Relaxed structures: Mg5ZnO6

One point defect at a time was put into Mg5ZnO6: O vacancy (site 1 of 3); O vacancy (site 3 of 3); Mg vacancy (site 2 of 3). The perfect cell has 48 atoms. Its lattice was held, and the atoms relaxed.

Mg5ZnO6 (P-3m1), relaxed in r2SCAN+D4:
{"group": "P-3m1", "cell": {"a": 2.974, "c": 14.555}, "sites": [["Mg", "1a", 0, 0, 0], ["Mg", "2d", "1/3", "2/3", 0.1662], ["Mg", "2d", "1/3", "2/3", 0.6676], ["O", "2c", 0, 0, 0.2493], ["O", "2d", "1/3", "2/3", 0.4137], ["O", "2d", "1/3", "2/3", 0.9169], ["Zn", "1b", 0, 0, 0.5]]}

A neutral O vacancy (site 1 of 3) in Mg5ZnO6 (P-3m1), 48-atom cell, relaxed in r2SCAN:
{"group": "P3m1", "cell": {"a": 5.964, "c": 14.592}, "sites": [["Mg", "1a", 0, 0, 0.3326], ["Mg", "1a", 0, 0, 0.8336], ["Mg", "1b", "1/3", "2/3", 0], ["Mg", "1c", "2/3", "1/3", 0.1662], ["Mg", "1c", "2/3", "1/3", 0.6673], ["Mg", "3d", 0.0003, 0.5001, 0.8332], ["Mg", "3d", 0.1666, 0.3333, 0.6674], ["Mg", "3d", 0.1674, 0.3347, 0.167], ["Mg", "3d", 0.3347, 0.1674, 0.9992], ["Mg", "3d", 0.5001, 0.0003, 0.3331], ["O", "1a", 0, 0, 0.5862], ["O", "1b", "1/3", "2/3", 0.2497], ["O", "1b", "1/3", "2/3", 0.7502], ["O", "1c", "2/3", "1/3", 0.4144], ["O", "1c", "2/3", "1/3", 0.9165], ["O", "3d", 0, 0.5, 0.0831], ["O", "3d", 0, 0.5, 0.5862], ["O", "3d", 0.1667, 0.3334, 0.4141], ["O", "3d", 0.1671, 0.3342, 0.9161], ["O", "3d", 0.3334, 0.1667, 0.7504], ["O", "3d", 0.3342, 0.1671, 0.2501], ["Zn", "1b", "1/3", "2/3", 0.5002], ["Zn", "3d", 0.3333, 0.1666, 0.5002]]}

A neutral O vacancy (site 1 of 3) in Mg5ZnO6 (P-3m1), 48-atom cell, relaxed in PBEsol:
{"group": "P3m1", "cell": {"a": 5.976, "c": 14.61}, "sites": [["Mg", "1a", 0, 0, 0.333], ["Mg", "1a", 0, 0, 0.8334], ["Mg", "1b", "1/3", "2/3", 0], ["Mg", "1c", "2/3", "1/3", 0.1664], ["Mg", "1c", "2/3", "1/3", 0.6669], ["Mg", "3d", 0.0002, 0.5001, 0.8329], ["Mg", "3d", 0.1666, 0.3333, 0.667], ["Mg", "3d", 0.1673, 0.3347, 0.1672], ["Mg", "3d", 0.3347, 0.1673, 0.9992], ["Mg", "3d", 0.5001, 0.0002, 0.3335], ["O", "1a", 0, 0, 0.5858], ["O", "1b", "1/3", "2/3", 0.25], ["O", "1b", "1/3", "2/3", 0.7499], ["O", "1c", "2/3", "1/3", 0.4148], ["O", "1c", "2/3", "1/3", 0.9164], ["O", "3d", 0, 0.5, 0.0832], ["O", "3d", 0, 0.5, 0.5858], ["O", "3d", 0.1667, 0.3333, 0.4145], ["O", "3d", 0.1671, 0.3342, 0.916], ["O", "3d", 0.3334, 0.1667, 0.7502], ["O", "3d", 0.3342, 0.1671, 0.2504], ["Zn", "1b", "1/3", "2/3", 0.5002], ["Zn", "3d", 0.3333, 0.1666, 0.5002]]}

A neutral O vacancy (site 1 of 3) in Mg5ZnO6 (P-3m1), 48-atom cell, relaxed in r2SCAN+D4:
{"group": "P3m1", "cell": {"a": 5.948, "c": 14.555}, "sites": [["Mg", "1a", 0, 0, 0.3326], ["Mg", "1a", 0, 0, 0.8336], ["Mg", "1b", "1/3", "2/3", 0], ["Mg", "1c", "2/3", "1/3", 0.1662], ["Mg", "1c", "2/3", "1/3", 0.6674], ["Mg", "3d", 0.0002, 0.5001, 0.8332], ["Mg", "3d", 0.1666, 0.3333, 0.6674], ["Mg", "3d", 0.1673, 0.3346, 0.1669], ["Mg", "3d", 0.3346, 0.1673, 0.9993], ["Mg", "3d", 0.5001, 0.0002, 0.3331], ["O", "1a", 0, 0, 0.5863], ["O", "1b", "1/3", "2/3", 0.2497], ["O", "1b", "1/3", "2/3", 0.7502], ["O", "1c", "2/3", "1/3", 0.4143], ["O", "1c", "2/3", "1/3", 0.9165], ["O", "3d", 0, 0.5, 0.5863], ["O", "3d", 0.1667, 0.3333, 0.414], ["O", "3d", 0.1671, 0.3342, 0.9161], ["O", "3d", 0.3334, 0.1667, 0.7504], ["O", "3d", 0.3342, 0.1671, 0.2501], ["O", "3d", 0.5, 0, 0.0831], ["Zn", "1b", "1/3", "2/3", 0.5002], ["Zn", "3d", 0.3333, 0.1666, 0.5002]]}

A neutral O vacancy (site 3 of 3) in Mg5ZnO6 (P-3m1), 48-atom cell, relaxed in r2SCAN:
{"group": "P3m1", "cell": {"a": 5.964, "c": 14.592}, "sites": [["Mg", "1a", 0, 0, 0.3315], ["Mg", "1a", 0, 0, 0.8336], ["Mg", "1b", "1/3", "2/3", 0.0003], ["Mg", "1c", "2/3", "1/3", 0.1663], ["Mg", "1c", "2/3", "1/3", 0.6649], ["Mg", "3d", 0.1671, 0.3343, 0.1667], ["Mg", "3d", 0.1708, 0.3416, 0.6686], ["Mg", "3d", 0.3328, 0.1664, 0.0004], ["Mg", "3d", 0.5003, 0.0005, 0.8344], ["Mg", "3d", 0.5014, 0.0029, 0.3334], ["O", "1a", 0, 0, 0.0826], ["O", "1b", "1/3", "2/3", 0.248], ["O", "1b", "1/3", "2/3", 0.7521], ["O", "1c", "2/3", "1/3", 0.4176], ["O", "1c", "2/3", "1/3", 0.9156], ["O", "3d", 0.003, 0.5015, 0.5873], ["O", "3d", 0.1665, 0.3329, 0.9162], ["O", "3d", 0.1681, 0.3362, 0.4114], ["O", "3d", 0.3311, 0.1656, 0.7491], ["O", "3d", 0.334, 0.167, 0.2486], ["O", "3d", 0.5001, 0.0002, 0.0821], ["Zn", "1b", "1/3", "2/3", 0.4974], ["Zn", "3d", 0.3116, 0.1558, 0.5032]]}

A neutral O vacancy (site 3 of 3) in Mg5ZnO6 (P-3m1), 48-atom cell, relaxed in PBEsol:
{"group": "P3m1", "cell": {"a": 5.976, "c": 14.61}, "sites": [["Mg", "1a", 0, 0, 0.3319], ["Mg", "1a", 0, 0, 0.8335], ["Mg", "1b", "1/3", "2/3", 0.0003], ["Mg", "1c", "2/3", "1/3", 0.1664], ["Mg", "1c", "2/3", "1/3", 0.6645], ["Mg", "3d", 0.1671, 0.3343, 0.1669], ["Mg", "3d", 0.1705, 0.341, 0.6681], ["Mg", "3d", 0.3328, 0.1664, 0.0004], ["Mg", "3d", 0.5002, 0.0005, 0.8341], ["Mg", "3d", 0.5015, 0.003, 0.3338], ["O", "1a", 0, 0, 0.0828], ["O", "1b", "1/3", "2/3", 0.2484], ["O", "1b", "1/3", "2/3", 0.7518], ["O", "1c", "2/3", "1/3", 0.4182], ["O", "1c", "2/3", "1/3", 0.9156], ["O", "3d", 0.0029, 0.5014, 0.5867], ["O", "3d", 0.1665, 0.3329, 0.9161], ["O", "3d", 0.1681, 0.3361, 0.4118], ["O", "3d", 0.3312, 0.1656, 0.7489], ["O", "3d", 0.3341, 0.167, 0.2489], ["O", "3d", 0.5001, 0.0002, 0.0822], ["Zn", "1b", "1/3", "2/3", 0.4976], ["Zn", "3d", 0.3116, 0.1558, 0.5031]]}

A neutral O vacancy (site 3 of 3) in Mg5ZnO6 (P-3m1), 48-atom cell, relaxed in r2SCAN+D4:
{"group": "P3m1", "cell": {"a": 5.948, "c": 14.555}, "sites": [["Mg", "1a", 0, 0, 0.3315], ["Mg", "1a", 0, 0, 0.8336], ["Mg", "1b", "1/3", "2/3", 0.0003], ["Mg", "1c", "2/3", "1/3", 0.1663], ["Mg", "1c", "2/3", "1/3", 0.6649], ["Mg", "3d", 0.1671, 0.3343, 0.1667], ["Mg", "3d", 0.1707, 0.3414, 0.6686], ["Mg", "3d", 0.3328, 0.1664, 0.0004], ["Mg", "3d", 0.5002, 0.0005, 0.8343], ["Mg", "3d", 0.5015, 0.003, 0.3334], ["O", "1a", 0, 0, 0.0827], ["O", "1b", "1/3", "2/3", 0.2481], ["O", "1b", "1/3", "2/3", 0.7521], ["O", "1c", "2/3", "1/3", 0.4176], ["O", "1c", "2/3", "1/3", 0.9156], ["O", "3d", 0.0029, 0.5014, 0.5873], ["O", "3d", 0.1665, 0.3329, 0.9162], ["O", "3d", 0.1681, 0.3362, 0.4114], ["O", "3d", 0.3311, 0.1656, 0.7491], ["O", "3d", 0.3341, 0.167, 0.2486], ["O", "3d", 0.5001, 0.0002, 0.0821], ["Zn", "1b", "1/3", "2/3", 0.4973], ["Zn", "3d", 0.3113, 0.1557, 0.5033]]}

A neutral Mg vacancy (site 2 of 3) in Mg5ZnO6 (P-3m1), 48-atom cell, spin-polarized, relaxed in r2SCAN:
{"group": "P-3m1", "cell": {"a": 5.964, "c": 14.592}, "sites": [["Mg", "2d", "1/3", "2/3", 0.1728], ["Mg", "2d", "1/3", "2/3", 0.6688], ["Mg", "3e", 0, 0.5, 0], ["Mg", "6i", 0.1651, 0.3302, 0.8369], ["Mg", "6i", 0.166, 0.332, 0.3322], ["O", "2c", 0, 0, 0.2488], ["O", "2d", "1/3", "2/3", 0.4147], ["O", "2d", "1/3", "2/3", 0.9166], ["O", "6i", 0.0011, 0.5006, 0.7488], ["O", "6i", 0.1664, 0.3328, 0.5856], ["O", "6i", 0.1756, 0.3512, 0.0872], ["Zn", "1b", 0, 0, 0.5], ["Zn", "3f", 0, 0.5, 0.5]]}

A neutral Mg vacancy (site 2 of 3) in Mg5ZnO6 (P-3m1), 48-atom cell, spin-polarized, relaxed in PBEsol:
{"group": "P-3m1", "cell": {"a": 5.976, "c": 14.61}, "sites": [["Mg", "2d", "1/3", "2/3", 0.1719], ["Mg", "2d", "1/3", "2/3", 0.6687], ["Mg", "3e", 0, 0.5, 0], ["Mg", "6i", 0.1646, 0.3292, 0.8373], ["Mg", "6i", 0.1661, 0.3322, 0.3323], ["O", "2c", 0, 0, 0.2494], ["O", "2d", "1/3", "2/3", 0.4152], ["O", "2d", "1/3", "2/3", 0.9164], ["O", "6i", 0.0012, 0.5006, 0.7484], ["O", "6i", 0.1664, 0.3328, 0.585], ["O", "6i", 0.1754, 0.3509, 0.0874], ["Zn", "1b", 0, 0, 0.5], ["Zn", "3f", 0, 0.5, 0.5]]}

A neutral Mg vacancy (site 2 of 3) in Mg5ZnO6 (P-3m1), 48-atom cell, spin-polarized, relaxed in r2SCAN+D4:
{"group": "P-3m1", "cell": {"a": 5.948, "c": 14.555}, "sites": [["Mg", "2d", "1/3", "2/3", 0.1728], ["Mg", "2d", "1/3", "2/3", 0.6686], ["Mg", "3e", 0, 0.5, 0], ["Mg", "6i", 0.1651, 0.3301, 0.8367], ["Mg", "6i", 0.166, 0.332, 0.3324], ["O", "2c", 0, 0, 0.2489], ["O", "2d", "1/3", "2/3", 0.4146], ["O", "2d", "1/3", "2/3", 0.9166], ["O", "6i", 0.0012, 0.5006, 0.7489], ["O", "6i", 0.1664, 0.3328, 0.5856], ["O", "6i", 0.1754, 0.3509, 0.0871], ["Zn", "1b", 0, 0, 0.5], ["Zn", "3f", 0, 0.5, 0.5]]}
